Trigonal Ti9In2GaN3 from first principles

Ti9In2GaN3 was modelled from Ti3InN (Pm-3m) by replacing 33.3% of the In by Ga in an ordered pattern.

The geometry is from PBEsol (VASP, 520 eV cutoff) under symmetry constraints. Single-point runs followed with the hybrid HSE06 (VASP). Values from the machine-learned potential SevenNet-0 and r2SCAN (VASP) follow a separate relaxation.

Computing times, on virtual CPUs of a shared Intel Xeon server
Method | k-points | One run
PBEsol (VASP) | 6×6×4 | 2 min on 4 CPUs
r2SCAN (VASP) | 6×6×4 | 2.3 min on 8 CPUs
TASK (VASP) | 6×6×4 | 28 min on 4 CPUs
HSE06 (VASP) | 6×6×4 | 92 min on 16 CPUs
SevenNet-0 | n/a | under 1 s on 1 CPU
One run is the wall time to compute the 15-atom cell from scratch, at fixed geometry with those k-points, plus any analysis of its bands, orbitals and charges, which differs between methods. HSE06 (VASP) takes its exact exchange from every second k-point along each axis.

HSE06 tends to make a metal's bands too wide and its moments too large, so a GGA is often nearer to measurement. The density of states is a broadened average over interpolated bands, and can be 20% or more from the value at the Fermi level itself.

The crystal is trigonal (P-3m1). Its primitive cell in extended XYZ format, in Å:
15
Lattice="4.1298 0 4.1298 0 4.1298 4.1298 -4.1092 -4.1092 4.1092" pbc="T T T"
N -2.048 -2.048 6.178
N 2.068 2.068 6.191
N -2.055 -2.055 2.055
Ti 0 2.065 2.065
Ti 0.01 2.103 6.156
Ti 0.01 -2.083 6.212
Ti 2.065 0 2.065
Ti 2.103 0.01 6.156
Ti -2.083 0.01 6.212
Ti -2.083 -2.083 4.119
Ti 2.065 2.065 4.13
Ti 2.103 2.103 8.249
Ga 0 0 0
In -0.009 -0.009 4.138
In 0.029 0.029 8.23

Property | PBEsol | HSE06 | SevenNet-0 | r2SCAN
Formation energy (eV/atom) | −1.028 | n/a | −0.996 | −1.011
Volume per atom (Å³) | 14.02 | n/a | 14.53 | 14.38
Bulk modulus (GPa) | n/a | n/a | 152 | n/a
Density of states within 0.4 eV of E_F (states/eV per atom) | 1.09 | 0.72 | n/a | 1.08

It has no band gap in PBEsol, and the states at the Fermi level are mainly Ti d. It has none in HSE06 either.

At 0 K, SevenNet-0 finds no imaginary vibration in a supercell of 60 atoms. Its PBEsol energy of mixing from Ti3InN and Ti3GaN in the Pm-3m structure is +3 meV/atom.